Monoclinic NbSn2Se3S3 from first principles

This crystal was derived from VSn2S6 (C2/m; itself made from SnS2 by substitution) by replacing V by Nb, then replacing 50% of the S by Se in an ordered pattern.

How was it computed?
The geometry is from r2SCAN+D3(BJ) (our DFT code, 500 eV cutoff) under symmetry constraints. Values from the hybrid HSE06+D3(BJ) (our DFT code) and rVV10 (our DFT code) follow a separate relaxation.

Computing times, on virtual CPUs of a shared AMD EPYC server
Method | k-points | One run
r2SCAN+D3(BJ) (our DFT code) | 9×9×4 | 3.4 min on 1 CPU
r2SCAN+D3(BJ) (VASP) | 9×9×4 | not given
rVV10 (our DFT code) | 9×9×4 | 2.3 min on 1 CPU
r2SCAN-L (VASP) | 9×9×4 | not given
r2SCAN+D3(BJ)-ATM (our DFT code) | 9×9×4 | 1.9 min on 1 CPU
HISS (our DFT code) | 9×9×4 | 2.4 min on 12 CPUs
HSE06+D3(BJ) (our DFT code) | 9×9×4 | 2.4 min on 8 CPUs
One run is the wall time to compute the 9-atom cell from scratch, at fixed geometry with those k-points, plus any analysis of its bands, orbitals and charges, which differs between methods.

The formation energy's elemental references include the S8 molecule. HSE06+D3(BJ) (our DFT code): In tests on layered crystals, this functional made a layer's own lattice about 1% too small, and put the layers about 3% too close. HSE06+D3(BJ) tends to make a metal's bands too wide and its moments too large, so a GGA is often nearer to measurement. The density of states is a broadened average over interpolated bands, and can be 20% or more from the value at the Fermi level itself.

What does the calculation predict?
Method | Formation energy (eV/atom) | Volume per atom (Å³) | Density of states within 0.4 eV of E_F (states/eV per atom)
r2SCAN+D3(BJ) | −0.670 | 24.15 | 0.24
HSE06+D3(BJ) | −0.644 | 22.56 | 0.17
rVV10 | −0.563 | 25.08 | 0.29

It has no band gap in r2SCAN+D3(BJ). It has none in HISS or HSE06+D3(BJ) either.

What is known of its stability?
Its r2SCAN+D3(BJ) energy of mixing from NbSn2S6 and NbSn2Se6 in the C2/m structure is −7 meV/atom.

Where are the atoms?
{"space_group": "Cm (No. 8)", "abc_angstrom": [13.643, 3.653, 9.009], "angles": [90, 104.5, 90], "sites": [["S", "2a", 0.3594, 0, 0.4731], ["Se", "2a", 0.6284, 0, 0.5147], ["S", "2a", 0.0335, 0, 0.7855], ["Se", "2a", 0.3241, 0, 0.863], ["Se", "2a", 0.6871, 0, 0.1318], ["S", "2a", 0.9714, 0, 0.2278], ["Nb", "2a", 0.9847, 0, 0.5137], ["Sn", "2a", 0.334, 0, 0.1672], ["Sn", "2a", 0.6774, 0, 0.8232]]}